Relaxed structures: CdMnSe2

One point defect at a time was put into CdMnSe2: Mn vacancy; Mn-on-Cd antisite; H interstitial. The perfect cell has 32 atoms. Its lattice was held, and the atoms relaxed.

CdMnSe2 (Cm), spin-polarized, relaxed in r2SCAN:
{"group": "Cm", "cell": {"a": 7.313, "b": 4.256, "c": 7.342, "beta": 109.37}, "sites": [["Cd", "2a", 0.498, 0.5, 0.9962], ["Mn", "2a", 0.0017, 0.5, 0.5036], ["Se", "2a", 0.3708, 0.5, 0.6128], ["Se", "2a", 0.3796, 0, 0.1374]]}

A neutral Mn vacancy in CdMnSe2 (Cm), 32-atom cell, spin-polarized, relaxed in r2SCAN:
31
Lattice="4.2556 7.3709 0 6.3514 1.247 6.9273 8.4433 -4.8748 -6.924" pbc="T T T"
Se 10.607 1.247 -6.004
Se 8.441 -2.417 -5.941
Mn 12.686 -2.343 -3.494
Mn 14.755 1.241 -3.494
Mn 10.517 1.299 -3.457
Mn 8.472 -2.434 -3.419
Mn 6.373 1.256 -3.429
Mn 8.482 4.91 -3.429
Se 10.608 -3.668 -2.706
Se 12.619 0.085 -2.678
Se 8.457 0.006 -2.641
Se 10.607 3.729 -2.641
Cd 6.411 3.669 -0.093
Cd 4.329 -0.042 -0.01
Cd 12.67 0.056 -0.014
Cd 14.829 3.724 -0.036
Cd 8.334 -0.041 0.052
Cd 10.586 3.859 0.052
Se 4.257 2.467 0.902
Se 6.376 6.137 0.902
Se 10.565 -1.2 0.963
Se 8.519 2.453 0.965
Se 12.705 2.507 0.963
Se 10.572 6.181 1.188
Mn 8.44 2.498 3.474
Se 10.591 1.256 4.226
Se 6.41 1.424 4.218
Se 8.355 4.793 4.218
Se 12.8 4.895 4.21
Cd 6.367 1.275 6.851
Cd 8.463 4.905 6.851

A neutral Mn vacancy in CdMnSe2 (Cm), 32-atom cell, spin-polarized, relaxed in PBEsol:
31
Lattice="4.2046 7.2826 0 6.2425 1.251 6.8254 8.2743 -4.7772 -6.8202" pbc="T T T"
Se 10.438 1.256 -5.88
Se 8.301 -2.365 -5.837
Mn 8.302 -2.365 -3.369
Mn 12.455 -2.297 -3.418
Mn 6.257 1.244 -3.36
Mn 10.354 1.305 -3.398
Mn 14.523 1.286 -3.418
Mn 8.358 4.883 -3.36
Se 10.386 -3.569 -2.687
Se 12.429 0.107 -2.667
Se 8.314 0.038 -2.63
Se 10.432 3.705 -2.63
Cd 6.307 3.641 -0.082
Cd 4.264 -0.034 0
Cd 8.157 -0.008 0.04
Cd 12.45 0.095 -0.013
Cd 14.579 3.72 -0.021
Cd 10.393 3.864 0.04
Se 4.177 2.45 0.925
Se 6.273 6.081 0.925
Se 10.367 -1.139 0.991
Se 8.38 2.444 0.998
Se 12.477 2.515 0.991
Se 10.414 6.125 1.246
Mn 8.242 2.524 3.454
Se 6.241 1.337 4.08
Se 10.392 1.283 4.148
Se 8.27 4.851 4.08
Se 12.614 4.855 4.121
Cd 6.244 1.282 6.682
Cd 8.318 4.875 6.682

A neutral Mn-on-Cd antisite in CdMnSe2 (Cm), 32-atom cell, spin-polarized, relaxed in r2SCAN:
32
Lattice="4.2556 7.3709 0 6.3514 1.247 6.9273 8.4433 -4.8748 -6.924" pbc="T T T"
Se 8.443 -2.414 -5.97
Se 10.568 1.266 -5.97
Mn 8.442 -2.425 -3.425
Mn 12.688 -2.412 -3.435
Mn 10.576 1.273 -3.425
Mn 14.812 1.276 -3.436
Mn 8.503 4.919 -3.415
Se 10.559 -3.638 -2.677
Se 8.445 0.038 -2.685
Se 12.686 0.045 -2.677
Se 10.589 3.714 -2.585
Cd 4.245 -0.006 -0.021
Cd 8.45 0.035 -0.017
Cd 12.673 0.068 -0.017
Cd 6.383 3.697 -0.021
Mn 10.586 3.716 -0.022
Cd 14.789 3.732 -0.017
Se 4.265 2.452 0.949
Se 8.552 2.512 0.916
Se 12.615 2.545 0.919
Se 10.612 6.08 0.916
Se 6.363 6.154 0.948
Se 10.575 -1.192 0.97
Mn 8.485 2.481 3.469
Mn 12.692 2.5 3.461
Mn 10.605 6.153 3.469
Se 6.359 1.243 4.23
Se 10.583 1.259 4.247
Se 12.712 4.947 4.247
Se 8.479 4.933 4.25
Cd 6.335 1.256 6.892
Cd 8.486 4.928 6.913

A neutral Mn-on-Cd antisite in CdMnSe2 (Cm), 32-atom cell, spin-polarized, relaxed in PBEsol:
32
Lattice="4.2046 7.2826 0 6.2425 1.251 6.8254 8.2743 -4.7772 -6.8202" pbc="T T T"
Se 8.283 -2.345 -5.856
Se 10.377 1.282 -5.856
Mn 8.284 -2.359 -3.361
Mn 12.455 -2.336 -3.366
Mn 10.389 1.288 -3.361
Mn 14.554 1.308 -3.369
Mn 8.385 4.869 -3.34
Se 10.355 -3.549 -2.663
Se 8.285 0.072 -2.676
Se 12.456 0.09 -2.663
Se 10.416 3.696 -2.554
Cd 4.17 0.004 -0.03
Cd 8.292 0.068 -0.026
Cd 12.434 0.123 -0.023
Cd 6.286 3.67 -0.03
Mn 10.405 3.703 -0.039
Cd 14.52 3.736 -0.023
Se 8.433 2.511 0.918
Se 12.367 2.57 0.928
Se 10.451 6.006 0.918
Se 10.384 -1.14 0.994
Se 4.21 2.425 0.966
Se 6.27 6.09 0.963
Mn 8.347 2.473 3.426
Mn 12.468 2.512 3.414
Mn 10.441 6.1 3.426
Se 6.252 1.246 4.139
Se 10.398 1.274 4.156
Se 8.345 4.892 4.16
Se 12.505 4.923 4.156
Cd 6.215 1.267 6.78
Cd 8.356 4.886 6.801

A neutral H interstitial in CdMnSe2 (Cm), 32-atom cell, spin-polarized, relaxed in r2SCAN:
33
Lattice="4.2556 7.3709 0 6.3514 1.247 6.9273 8.4433 -4.8748 -6.924" pbc="T T T"
Cd 10.579 -1.198 -6.89
Cd 12.697 2.5 -6.883
Se 8.458 -2.423 -5.915
Se 10.585 1.254 -5.913
H 5.767 -1.504 -4.008
Mn 4.497 -2.261 -3.474
Mn 8.451 -2.448 -3.372
Mn 12.715 -2.404 -3.402
Mn 10.586 1.219 -3.379
Mn 6.374 1.292 -3.37
Mn 14.857 1.272 -3.377
Se 10.592 -3.639 -2.641
Se 8.456 0.013 -2.62
Se 12.723 0.045 -2.636
Se 10.613 3.659 -2.577
Cd 6.41 3.73 -0.07
Cd 8.433 0.039 0.028
Cd 12.672 0.017 0.018
Cd 14.809 3.683 0.013
Cd 4.22 0.036 0.09
Cd 10.585 3.703 0.078
Se 10.549 -1.224 0.965
Se 4.299 2.508 0.982
Se 8.461 2.474 1.023
Se 12.705 2.464 1.016
Se 6.371 6.142 1.012
Se 10.599 6.159 1.025
Mn 8.454 2.511 3.557
Mn 10.711 6.16 3.56
Se 12.925 5.044 4.213
Se 6.361 1.246 4.312
Se 8.543 4.961 4.305
Se 10.575 1.346 4.36

A neutral H interstitial in CdMnSe2 (Cm), 32-atom cell, spin-polarized, relaxed in PBEsol:
33
Lattice="4.2046 7.2826 0 6.2425 1.251 6.8254 8.2743 -4.7772 -6.8202" pbc="T T T"
Cd 10.376 -1.142 -6.795
Cd 12.474 2.511 -6.791
Se 8.297 -2.361 -5.798
Se 10.401 1.273 -5.797
H 5.658 -1.441 -3.935
Mn 4.401 -2.212 -3.4
Mn 8.3 -2.379 -3.307
Mn 12.484 -2.329 -3.337
Mn 10.4 1.244 -3.315
Mn 6.249 1.284 -3.307
Mn 14.599 1.305 -3.315
Se 10.393 -3.551 -2.628
Se 8.301 0.049 -2.609
Se 12.494 0.091 -2.637
Se 10.434 3.654 -2.574
Cd 6.302 3.695 -0.092
Cd 8.285 0.071 0.02
Cd 12.445 0.068 -0.01
Cd 14.55 3.694 0.006
Cd 4.14 0.053 0.089
Cd 10.405 3.69 0.06
Se 10.374 -1.164 0.987
Se 4.236 2.489 0.996
Se 8.321 2.47 1.036
Se 12.49 2.468 1.028
Se 6.28 6.065 1.023
Se 10.44 6.106 1.039
Mn 8.307 2.505 3.518
Mn 10.546 6.095 3.524
Se 12.714 4.999 4.115
Se 6.25 1.239 4.22
Se 8.404 4.919 4.215
Se 10.378 1.36 4.277
